Relaxed structures: Mg2Co3CuO8

One point defect at a time was put into Mg2Co3CuO8: Cu-on-Mg antisite (4-fold site); Cu-on-Mg antisite (6-fold site). The perfect cell has 28 atoms. Its lattice was held, and the atoms relaxed.

A neutral Cu-on-Mg antisite (4-fold site) in Mg2Co3CuO8 (R3m), 28-atom cell, spin-polarized, relaxed in r2SCAN:
28
Lattice="-2.8516 -4.9391 0 2.8516 -4.9391 0 2.8516 -1.6464 9.5235" pbc="T T T"
Cu 2.852 -4.939 0.017
Mg 0 -6.585 0.723
Mg 0 -3.293 1.34
O 1.3 -7.336 2.052
O 0 -5.084 2.052
O 2.852 -4.939 2.069
O 1.551 -2.397 2.052
Co 0 -8.23 3.079
Co -1.424 -5.763 3.079
Co 1.424 -5.763 3.079
O 1.303 -9.126 4.102
O 0 -6.585 4.088
O 2.852 -6.444 4.102
O 1.548 -4.187 4.102
Cu 2.852 -8.232 4.785
Mg 2.852 -4.939 5.461
Cu 0 -6.585 6.12
O 2.852 -8.232 6.837
O 1.548 -5.692 6.817
O 4.155 -5.692 6.817
O 2.852 -3.434 6.817
Co 1.428 -9.054 7.84
Co 2.852 -6.588 7.84
Co 1.424 -4.115 7.84
O 2.852 -9.733 8.867
O 1.551 -7.481 8.867
O 4.152 -7.481 8.867
O 2.852 -4.939 8.85

A neutral Cu-on-Mg antisite (4-fold site) in Mg2Co3CuO8 (R3m), 28-atom cell, spin-polarized, relaxed in PBEsol:
28
Lattice="-2.8555 -4.9458 0 2.8555 -4.9458 0 2.8555 -1.6486 9.4725" pbc="T T T"
Cu 2.855 -4.946 0.03
Mg 0 -6.594 0.707
Mg 0 -3.297 1.337
O 1.298 -7.344 2.05
O 0 -5.096 2.05
O 2.855 -4.946 2.069
O 1.558 -2.398 2.05
Co 0 -8.242 3.071
Co -1.427 -5.771 3.071
Co 1.427 -5.771 3.071
O 1.305 -9.138 4.072
O 0 -6.594 4.067
O 2.855 -6.453 4.072
O 1.55 -4.192 4.072
Cu 2.855 -8.243 4.789
Mg 2.855 -4.946 5.436
Cu 0 -6.594 6.064
O 2.855 -8.243 6.806
O 1.548 -5.701 6.784
O 4.163 -5.701 6.784
O 2.855 -3.436 6.784
Co 1.431 -9.066 7.791
Co 2.855 -6.598 7.791
Co 1.425 -4.12 7.791
O 2.855 -9.747 8.813
O 1.553 -7.491 8.813
O 4.158 -7.491 8.813
O 2.855 -4.946 8.779

A neutral Cu-on-Mg antisite (6-fold site) in Mg2Co3CuO8 (R3m), 28-atom cell, spin-polarized, relaxed in r2SCAN:
28
Lattice="-2.8516 -4.9391 0 2.8516 -4.9391 0 2.8516 -1.6464 9.5235" pbc="T T T"
Cu 2.852 -4.939 0.063
Cu 0 -6.585 0.694
Mg 0 -3.293 1.303
O 1.289 -7.33 2.029
O 0 -5.097 2.029
O 1.562 -2.391 2.029
O 2.852 -4.939 2.081
Co 0 -8.235 3.079
Co -1.428 -5.761 3.079
Co 1.428 -5.761 3.079
O 1.304 -9.125 4.101
O 0 -6.585 4.087
O 2.852 -6.445 4.101
O 1.548 -4.186 4.101
Cu 2.852 -8.232 4.796
Mg 2.852 -4.939 5.489
Mg 0 -6.585 6.101
O 2.852 -8.232 6.837
O 1.547 -5.692 6.816
O 4.156 -5.692 6.816
O 2.852 -3.433 6.816
Co 1.425 -9.055 7.842
Co 2.852 -6.585 7.842
Co 1.426 -4.116 7.842
O 2.852 -4.939 8.844
O 2.852 -9.724 8.89
O 1.56 -7.486 8.89
O 4.144 -7.486 8.89

A neutral Cu-on-Mg antisite (6-fold site) in Mg2Co3CuO8 (R3m), 28-atom cell, spin-polarized, relaxed in PBEsol (doubtful):
28
Lattice="-2.8555 -4.9458 0 2.8555 -4.9458 0 2.8555 -1.6486 9.4725" pbc="T T T"
Cu 2.855 -4.946 0.055
Cu 0 -6.594 0.683
Mg 0 -3.297 1.306
O 1.279 -7.333 2.017
O 0 -5.118 2.017
O 1.577 -2.387 2.017
O 2.855 -4.946 2.069
Co 0 -8.249 3.063
Co -1.433 -5.767 3.063
Co 1.433 -5.767 3.063
O 0 -6.594 4.046
O 1.306 -9.137 4.064
O 2.855 -6.454 4.064
O 1.549 -4.192 4.064
Cu 2.855 -8.243 4.798
Mg 2.855 -4.946 5.445
Mg 0 -6.594 6.064
O 2.855 -8.243 6.814
O 1.552 -5.699 6.79
O 4.159 -5.699 6.79
O 2.855 -3.44 6.79
Co 1.429 -9.066 7.799
Co 2.855 -6.596 7.799
Co 1.426 -4.121 7.799
O 2.855 -4.946 8.784
O 2.855 -9.728 8.854
O 1.569 -7.5 8.854
O 4.142 -7.5 8.854
